Relaxed structures: Ag6Cu5Al

One point defect at a time was put into Ag6Cu5Al: Cu vacancy (next to 7 Ag and 5 Cu); Ag vacancy (next to 6 Ag and 6 Cu). The perfect cell has 36 atoms. Its lattice was held, and the atoms relaxed.

Ag6Cu5Al (Amm2), relaxed in r2SCAN+D3(BJ):
{"group": "Amm2", "cell": {"a": 8.907, "b": 2.772, "c": 14.031}, "sites": [["Ag", "2a", 0, 0, 0.1098], ["Ag", "2a", 0, 0, 0.7799], ["Ag", "2b", 0.5, 0, 0.2132], ["Ag", "2b", 0.5, 0, 0.898], ["Ag", "4c", 0.2513, 0, 0.3341], ["Al", "2a", 0, 0, 0.4503], ["Cu", "2b", 0.5, 0, 0.555], ["Cu", "4c", 0.2519, 0, 0.0058], ["Cu", "4c", 0.2556, 0, 0.657]]}

A neutral Cu vacancy (next to 7 Ag and 5 Cu) in Ag6Cu5Al (Amm2), 36-atom cell, relaxed in r2SCAN:
35
Lattice="0 4.1893 -7.076 0 -4.1893 -7.076 -8.9743 0 0" pbc="T T T"
Ag -4.477 0 -12.691
Ag -6.694 -1.399 -11.762
Ag -6.694 1.399 -11.762
Ag -8.959 0 -11.058
Ag -4.424 -1.382 -10.055
Ag -4.424 1.382 -10.055
Cu -2.288 -2.865 -9.297
Cu -6.669 -2.787 -9.284
Cu -6.68 0 -9.277
Cu -6.669 2.787 -9.284
Cu -2.288 2.865 -9.297
Ag -0.036 -1.393 -8.652
Ag -0.036 1.393 -8.652
Cu -4.481 -2.794 -7.849
Cu -4.565 0 -7.821
Cu -4.481 2.794 -7.849
Cu -2.3 -1.374 -7.217
Cu -2.3 1.374 -7.217
Cu -6.739 -1.42 -7.146
Cu -6.739 1.42 -7.146
Al -8.967 -2.786 -6.381
Al -0.043 0 -6.404
Al -8.967 2.786 -6.381
Ag -4.483 -1.402 -5.625
Ag -4.483 1.402 -5.625
Ag -6.734 0 -4.758
Ag -2.243 -2.792 -4.737
Ag -2.255 0 -4.749
Ag -2.243 2.792 -4.737
Ag -0.001 -1.398 -3.969
Ag -0.001 1.398 -3.969
Ag -4.506 0 -3.026
Ag -8.948 0 -1.557
Cu -6.708 0 -0.065
Cu -2.244 0 -0.067

A neutral Cu vacancy (next to 7 Ag and 5 Cu) in Ag6Cu5Al (Amm2), 36-atom cell, relaxed in PBEsol:
35
Lattice="0 4.1662 -6.9944 0 -4.1662 -6.9944 -8.9128 0 0" pbc="T T T"
Ag -4.446 0 -12.525
Ag -6.656 -1.39 -11.634
Ag -6.656 1.39 -11.634
Ag -8.904 0 -10.91
Ag -4.396 -1.375 -9.944
Ag -4.396 1.375 -9.944
Cu -6.632 -2.774 -9.202
Cu -6.641 0 -9.192
Cu -6.632 2.774 -9.202
Ag -0.032 -1.387 -8.527
Ag -0.032 1.387 -8.527
Cu -4.453 -2.782 -7.756
Cu -4.453 2.782 -7.756
Cu -4.534 0 -7.73
Cu -2.309 -1.359 -7.151
Cu -2.309 1.359 -7.151
Cu -6.67 -1.413 -7.068
Cu -6.67 1.413 -7.068
Al -8.901 -2.772 -6.283
Al -0.038 0 -6.309
Al -8.901 2.772 -6.283
Ag -4.452 -1.395 -5.542
Ag -4.452 1.395 -5.542
Ag -2.221 -2.776 -4.693
Ag -6.69 0 -4.704
Ag -2.232 0 -4.711
Ag -2.221 2.776 -4.693
Ag -0.001 -1.389 -3.908
Ag -0.001 1.389 -3.908
Ag -4.468 0 -2.994
Cu -2.261 -1.324 -2.225
Cu -2.261 1.324 -2.225
Ag -8.889 0 -1.514
Cu -6.641 0 -0.068
Cu -2.255 0 -0.078

A neutral Cu vacancy (next to 7 Ag and 5 Cu) in Ag6Cu5Al (Amm2), 36-atom cell, relaxed in r2SCAN+D3(BJ):
35
Lattice="0 4.1578 -7.0155 0 -4.1578 -7.0155 -8.907 0 0" pbc="T T T"
Ag -4.442 0 -12.576
Ag -6.643 -1.388 -11.659
Ag -6.643 1.388 -11.659
Ag -8.894 0 -10.961
Ag -4.385 -1.37 -9.966
Ag -4.385 1.37 -9.966
Cu -6.621 -2.764 -9.211
Cu -2.266 -2.838 -9.228
Cu -6.633 0 -9.202
Cu -6.621 2.764 -9.211
Cu -2.266 2.838 -9.228
Ag -0.043 -1.381 -8.578
Ag -0.043 1.381 -8.578
Cu -4.449 -2.776 -7.78
Cu -4.527 0 -7.753
Cu -4.449 2.776 -7.78
Cu -2.288 -1.356 -7.164
Cu -2.288 1.356 -7.164
Cu -6.69 -1.409 -7.082
Cu -6.69 1.409 -7.082
Al -8.901 -2.765 -6.325
Al -0.037 0 -6.347
Al -8.901 2.765 -6.325
Ag -4.448 -1.393 -5.571
Ag -4.448 1.393 -5.571
Ag -2.224 -2.771 -4.692
Ag -6.681 0 -4.713
Ag -2.235 0 -4.714
Ag -2.224 2.771 -4.692
Ag -8.906 -1.387 -3.936
Ag -8.906 1.387 -3.936
Ag -4.469 0 -3.002
Ag -8.879 0 -1.542
Cu -6.657 0 -0.061
Cu -2.229 0 -0.068

A neutral Ag vacancy (next to 6 Ag and 6 Cu) in Ag6Cu5Al (Amm2), 36-atom cell, relaxed in r2SCAN:
{"group": "Amm2", "cell": {"a": 8.974, "b": 8.379, "c": 14.152}, "sites": [["Ag", "2a", 0, 0, 0.1157], ["Ag", "2a", 0, 0, 0.4455], ["Ag", "2b", 0.5, 0, 0.2306], ["Ag", "4c", 0.2711, 0, 0.6488], ["Ag", "4d", 0, 0.1641, 0.6162], ["Ag", "4d", 0, 0.1654, 0.9453], ["Ag", "4e", 0.5, 0.1665, 0.7378], ["Ag", "4e", 0.5, 0.1804, 0.049], ["Ag", "8f", 0.2513, 0.1688, 0.1686], ["Al", "2a", 0, 0, 0.7827], ["Al", "4d", 0, 0.1671, 0.2857], ["Cu", "2b", 0.5, 0, 0.8945], ["Cu", "4c", 0.2507, 0, 0.3385], ["Cu", "4c", 0.2591, 0, 0.9923], ["Cu", "4e", 0.5, 0.1526, 0.3937], ["Cu", "8f", 0.2494, 0.1588, 0.8379], ["Cu", "8f", 0.2571, 0.1684, 0.4859]]}

A neutral Ag vacancy (next to 6 Ag and 6 Cu) in Ag6Cu5Al (Amm2), 36-atom cell, relaxed in PBEsol:
{"group": "Amm2", "cell": {"a": 8.913, "b": 8.332, "c": 13.989}, "sites": [["Ag", "2a", 0, 0, 0.1136], ["Ag", "2a", 0, 0, 0.4428], ["Ag", "2b", 0.5, 0, 0.2296], ["Ag", "4c", 0.2656, 0, 0.6545], ["Ag", "4d", 0, 0.1648, 0.6137], ["Ag", "4d", 0, 0.1654, 0.9424], ["Ag", "4e", 0.5, 0.1668, 0.7355], ["Ag", "4e", 0.5, 0.1784, 0.0488], ["Ag", "8f", 0.2507, 0.1684, 0.1686], ["Al", "2a", 0, 0, 0.7802], ["Al", "4d", 0, 0.167, 0.2832], ["Cu", "2b", 0.5, 0, 0.8934], ["Cu", "4c", 0.2532, 0, 0.3389], ["Cu", "4c", 0.2577, 0, 0.9937], ["Cu", "4e", 0.5, 0.1538, 0.3936], ["Cu", "8f", 0.2532, 0.1607, 0.8389], ["Cu", "8f", 0.2561, 0.1667, 0.4888]]}

A neutral Ag vacancy (next to 6 Ag and 6 Cu) in Ag6Cu5Al (Amm2), 36-atom cell, relaxed in r2SCAN+D3(BJ):
{"group": "Amm2", "cell": {"a": 8.907, "b": 8.316, "c": 14.031}, "sites": [["Ag", "2a", 0, 0, 0.1156], ["Ag", "2a", 0, 0, 0.4453], ["Ag", "2b", 0.5, 0, 0.2303], ["Ag", "4c", 0.2716, 0, 0.6488], ["Ag", "4d", 0, 0.164, 0.6161], ["Ag", "4d", 0, 0.1654, 0.945], ["Ag", "4e", 0.5, 0.1666, 0.7377], ["Ag", "4e", 0.5, 0.1811, 0.0494], ["Ag", "8f", 0.2511, 0.1689, 0.1685], ["Al", "2a", 0, 0, 0.7823], ["Al", "4d", 0, 0.1671, 0.2854], ["Cu", "2b", 0.5, 0, 0.8948], ["Cu", "4c", 0.2505, 0, 0.3382], ["Cu", "4c", 0.2589, 0, 0.9929], ["Cu", "4e", 0.5, 0.1525, 0.394], ["Cu", "8f", 0.2495, 0.159, 0.8377], ["Cu", "8f", 0.2571, 0.168, 0.4863]]}
